Tetragonal WGeSi from first principles

The starting structure is that of WSi2 (I4/mmm), with 1/2 of the Si replaced by Ge in one ordered arrangement.

PBE: plane-wave DFT (GPAW), gave the structure
PET-OMat-S: machine-learned potential, relaxed for itself
r2SCAN: meta-GGA DFT (our DFT code), relaxed for itself
LDA: plane-wave DFT (our DFT code), relaxed for itself

Computing times, on virtual CPUs of a shared Intel Xeon (Granite Rapids) server
Method | k-points | One run
PBE (GPAW) | 14×14×14 | not given
LDA (our DFT code) | 14×14×14 | 74 s on 1 CPU
r2SCAN (our DFT code) | 14×14×14 | 2 min on 1 CPU
PET-OMat-S | n/a | under 1 s on 1 CPU
One run is the wall time to compute the 3-atom cell from scratch, at fixed geometry with those k-points, plus any analysis of its bands, orbitals and charges, which differs between methods.

The density of states is a broadened average over interpolated bands, and can be 20% or more from the value at the Fermi level itself.

The crystal is tetragonal (I4mm). Its primitive cell in POSCAR format:
WGeSi
1.0
-1.6437 1.6437 4.0414
1.6437 -1.6437 4.0414
1.6437 1.6437 -4.0414
Si Ge W
1 1 1
Direct
0.3382 0.3382 0
0.6654 0.6654 0
0.9964 0.9964 0

Property | Method and value
Formation energy (eV/atom) | PBE gives −0.107, PET-OMat-S gives −0.095, r2SCAN gives −0.064, LDA gives −0.212
Volume per atom (Å³) | PBE gives 14.56, PET-OMat-S gives 14.52, r2SCAN gives 14.23, LDA gives 13.87
Bulk modulus (GPa) | PET-OMat-S gives 189
Density of states at E_F (states/eV per atom) | PBE gives 0.14, r2SCAN gives 0.08, LDA gives 0.12

It has no band gap in PBE, and the states at the Fermi level are mainly W d.

At 0 K, PET-OMat-S finds no imaginary vibration in a supercell of 24 atoms.